Relaxed structures: Ba2Sc2O5

In Ba2Sc2O5 at 6 GPa, every Ba atom was replaced by Ca, Sr or Pb. Each began in the structure of Ba2Sc2O5, and the atoms and the lattice relaxed at 6 GPa within its symmetry.

Ba2Sc2O5 (Pbam), at 6 GPa, relaxed in r2SCAN (VASP):
{"group": "Pbam", "cell": {"a": 5.859, "b": 11.582, "c": 3.961}, "sites": [["Ba", "4g", 0.2262, 0.1285, 0], ["O", "2b", 0, 0, 0.5], ["O", "4g", 0.1858, 0.4032, 0], ["O", "4h", 0.0302, 0.7403, 0.5], ["Sc", "4h", 0.246, 0.8697, 0.5]]}

Ba2Sc2O5 (Pbam), at 6 GPa, relaxed in OFR2 (VASP):
{"group": "Pbam", "cell": {"a": 5.822, "b": 11.508, "c": 3.926}, "sites": [["Ba", "4g", 0.226, 0.1285, 0], ["O", "2b", 0, 0, 0.5], ["O", "4g", 0.1826, 0.4043, 0], ["O", "4h", 0.0311, 0.7404, 0.5], ["Sc", "4h", 0.2471, 0.8702, 0.5]]}

Ca2Sc2O5 (Pbam), at 6 GPa, relaxed in r2SCAN (VASP):
{"group": "Pbam", "cell": {"a": 5.642, "b": 9.599, "c": 4.14}, "sites": [["Ca", "4g", 0.2044, 0.1185, 0], ["O", "2b", 0, 0, 0.5], ["O", "4g", 0.2276, 0.3748, 0], ["O", "4h", 0.1235, 0.6743, 0.5], ["Sc", "4h", 0.2314, 0.3644, 0.5]]}

Ca2Sc2O5 (Pbam), at 6 GPa, relaxed in PBEsol (GPAW):
{"group": "Pbam", "cell": {"a": 5.569, "b": 9.601, "c": 4.113}, "sites": [["Ca", "4g", 0.212, 0.1171, 0], ["O", "2b", 0, 0, 0.5], ["O", "4g", 0.221, 0.3753, 0], ["O", "4h", 0.125, 0.6752, 0.5], ["Sc", "4h", 0.2324, 0.3633, 0.5]]}

Ca2Sc2O5 (Pbam), at 6 GPa, relaxed in OFR2 (VASP):
{"group": "Pbam", "cell": {"a": 5.589, "b": 9.558, "c": 4.123}, "sites": [["Ca", "4g", 0.2077, 0.1176, 0], ["O", "2b", 0, 0, 0.5], ["O", "4g", 0.2242, 0.3746, 0], ["O", "4h", 0.1256, 0.6736, 0.5], ["Sc", "4h", 0.2312, 0.3638, 0.5]]}

Sr2Sc2O5 (Pbam), at 6 GPa, relaxed in r2SCAN (VASP):
{"group": "Pbam", "cell": {"a": 5.642, "b": 10.676, "c": 4.086}, "sites": [["O", "2b", 0, 0, 0.5], ["O", "4g", 0.1983, 0.3927, 0], ["O", "4h", 0.0987, 0.7078, 0.5], ["Sc", "4h", 0.2343, 0.3676, 0.5], ["Sr", "4g", 0.2095, 0.1231, 0]]}

Sr2Sc2O5 (Pbam), at 6 GPa, relaxed in PBEsol (GPAW):
{"group": "Pbam", "cell": {"a": 5.595, "b": 10.617, "c": 4.052}, "sites": [["O", "2b", 0, 0, 0.5], ["O", "4g", 0.1959, 0.3932, 0], ["O", "4h", 0.0998, 0.7079, 0.5], ["Sc", "4h", 0.234, 0.3675, 0.5], ["Sr", "4g", 0.2108, 0.1225, 0]]}

Sr2Sc2O5 (Pbam), at 6 GPa, relaxed in OFR2 (VASP):
{"group": "Pbam", "cell": {"a": 5.605, "b": 10.611, "c": 4.07}, "sites": [["O", "2b", 0, 0, 0.5], ["O", "4g", 0.1975, 0.3922, 0], ["O", "4h", 0.1007, 0.7067, 0.5], ["Sc", "4h", 0.2341, 0.3673, 0.5], ["Sr", "4g", 0.2103, 0.1225, 0]]}

Pb2Sc2O5 (Pbam), at 6 GPa, relaxed in r2SCAN (VASP):
{"group": "Pbam", "cell": {"a": 5.737, "b": 11.324, "c": 3.919}, "sites": [["O", "2b", 0, 0, 0.5], ["O", "4g", 0.1698, 0.4109, 0], ["O", "4h", 0.0665, 0.716, 0.5], ["Pb", "4g", 0.2491, 0.6162, 0], ["Sc", "4h", 0.2415, 0.8651, 0.5]]}

Pb2Sc2O5 (Pbam), at 6 GPa, relaxed in PBEsol (GPAW):
{"group": "Pbam", "cell": {"a": 5.691, "b": 11.263, "c": 3.881}, "sites": [["O", "2b", 0, 0, 0.5], ["O", "4g", 0.1694, 0.411, 0], ["O", "4h", 0.0669, 0.716, 0.5], ["Pb", "4g", 0.2491, 0.1163, 0], ["Sc", "4h", 0.2414, 0.865, 0.5]]}

Pb2Sc2O5 (Pbam), at 6 GPa, relaxed in OFR2 (VASP):
{"group": "Pbam", "cell": {"a": 5.705, "b": 11.273, "c": 3.89}, "sites": [["O", "2b", 0, 0, 0.5], ["O", "4g", 0.169, 0.411, 0], ["O", "4h", 0.0676, 0.7159, 0.5], ["Pb", "4g", 0.2487, 0.1163, 0], ["Sc", "4h", 0.2422, 0.8651, 0.5]]}
